Computed properties of CrW2NbC4 (Pmm2)

The starting structure is that of WC (P-6m2), with 1/4 of the W replaced by Cr and 1/4 of the W replaced by Nb in one ordered arrangement.

How was it computed?
We optimised the atoms and lattice with plane-wave PBEsol in Quantum ESPRESSO, keeping the symmetry. For comparison we relaxed it with the machine-learned potential MACE-MPA-0 and PBE (VASP).

Computing times, on virtual CPUs of a shared server
Method | k-points | One run
PBEsol (Quantum ESPRESSO) | 13×7×8 | 5.3 min on 8 CPUs
PBE (VASP) | 13×7×8 | not given
SCAN (VASP) | 13×7×8 | not given
MACE-MPA-0 | n/a | under 1 s on 1 CPU
One run is the wall time to compute the 8-atom cell from scratch, at fixed geometry with those k-points, plus any analysis of its bands, orbitals and charges, which differs between methods.

The density of states is a broadened average over interpolated bands, and can be 20% or more from the value at the Fermi level itself. The properties listed below are for a state with no moment on Cr. The formation energy's elemental references include diamond-cubic C.

Where are the atoms?
data_CrW2NbC4
_symmetry_space_group_name_H-M 'Pmm2'
_symmetry_Int_Tables_number 25
_cell_length_a 2.877
_cell_length_b 5.584
_cell_length_c 5.008
_cell_angle_alpha 90
_cell_angle_beta 90
_cell_angle_gamma 90
loop_
_atom_site_label
_atom_site_fract_x
_atom_site_fract_y
_atom_site_fract_z
C1 0.5 0.2548 0.1674
C2 0 0.2699 0.6644
Cr1 0.5 0.5 0.5044
Nb1 0.5 0 0.4997
W1 0 0 0.9999
W2 0 0.5 0.999

What is known of its stability?
At 0 K, MACE-MPA-0 finds no imaginary vibration in a supercell of 32 atoms.

What does the calculation predict?
Formation energy (eV/atom): PBEsol gives −0.152, MACE-MPA-0 gives −0.045, PBE gives −0.110
Volume per atom (Å³): PBEsol gives 10.05, MACE-MPA-0 gives 10.21, PBE gives 10.31
Bulk modulus (GPa): MACE-MPA-0 gives 350
Density of states at E_F (states/eV per atom): PBEsol gives 0.37, PBE gives 0.39

It has no band gap in PBEsol.